Computed properties of KNa3H4S4 (P1)

KNa3H4S4 was derived from LiHS (Pmc21) by replacing Li by K, then replacing 75% of the K by Na in an ordered pattern.

How was it computed?
We optimised the atoms and lattice with plane-wave PBEsol in VASP. We then ran G0W0@HSE06 (VASP) on the result.

Computing times, on virtual CPUs of a shared AMD EPYC server
Method | k-points | One run
PBEsol (VASP) | 3×5×3 | not given
r2SCAN (VASP) | 3×5×3 | not given
TASK (VASP) | 3×5×3 | not given
HSE06 (Quantum ESPRESSO) | 2×3×2 | 3.9 min on 16 CPUs
DD-r2SCANH (VASP) | 2×3×2 | not given
G0W0@HSE06 (VASP) | 1×2×1 | not given
evGW0@r2SCAN (VASP) | 1×2×1 | not given
G0W0+BSE (VASP) | 3×5×2 | not given
One run is the wall time to compute the 12-atom cell from scratch, at fixed geometry with those k-points, plus any analysis of its bands, orbitals and charges, which differs between methods. One run of DD-r2SCANH (VASP) leaves out the run for its permittivity. The time of a method with +BSE in its name includes its semilocal bands and screening, but not the run whose gap it borrows.

The G0W0@HSE06 gap is rough, as its basis and k-mesh aren't fully converged. The formation energy's elemental references include the S8 molecule. Optical values are for the mean permittivity over polarisations, from direct transitions, broadened by 0.1 eV or more, and lack excitons, local fields and phonons. They have a k-mesh of their own (4×8×4), which can leave them a few per cent off. For G0W0@HSE06 they come from the transitions of PBEsol, all moved by the difference between the direct gaps, which can jump by a few tenths of an eV where that gap changes its k-point or its bands. The onset of absorption is not the band gap. In tests on known crystals, it was typically 23% too low in PBEsol and 8% too low in r2SCAN.

Where are the atoms?
data_KNa3H4S4
_symmetry_space_group_name_H-M 'P1'
_symmetry_Int_Tables_number 1
_cell_length_a 4.313
_cell_length_b 7.617
_cell_length_c 8.601
_cell_angle_alpha 89.68
_cell_angle_beta 88.85
_cell_angle_gamma 89.7
loop_
_atom_site_label
_atom_site_fract_x
_atom_site_fract_y
_atom_site_fract_z
H1 0.0076 0.9567 0.0751
H2 0.0027 0.0032 0.5779
H3 0.8675 0.5263 0.5096
H4 0.1334 0.5216 0.9872
Na1 0.5001 0.2636 0.7471
Na2 0.5029 0.7695 0.7517
Na3 0.4972 0.7266 0.2456
K1 0.4908 0.2355 0.2548
S1 0.9948 0.9494 0.2328
S2 0.0022 0.0173 0.7352
S3 0.5532 0.5196 0.5116
S4 0.4475 0.5107 0.9864

What is known of its stability?
Its PBEsol energy of mixing from KHS and NaHS in the Pmc21 structure is +5 meV/atom.

What does the calculation predict?
Band gap (eV): PBEsol gives 3.00, G0W0@HSE06 gives 5.93
Formation energy (eV/atom): PBEsol gives −0.707
Volume per atom (Å³): PBEsol gives 23.54
Onset of strong absorption (10 per μm), in eV: PBEsol gives 5.05, G0W0@HSE06 gives 6.79

In PBEsol the gap is direct; the valence edge is mainly S p. The self-consistent evGW0@r2SCAN in the program VASP gives a band gap of 5.97 eV. Excitons were added by the Bethe-Salpeter equation (G0W0+BSE, in VASP), on PBEsol bands moved rigidly to the gap of G0W0@HSE06. In tests, such excitons' binding energies lay up to 35% above those of published calculations. The ions are held still. In a polar crystal their screening weakens the real binding, at times severalfold if it is well under 1 eV. The equation's k-mesh and limited bands can put its refractive index 5% off, or 10% near the absorption edge. Too narrow a borrowed gap puts the excitons too low by as much, and an index too high. In G0W0+BSE, the lowest direct exciton's binding energy is 1.13 eV and the mean refractive index at 589 nm is 1.68. The binding energy counts from the smallest direct gap, and that exciton is dark or weak.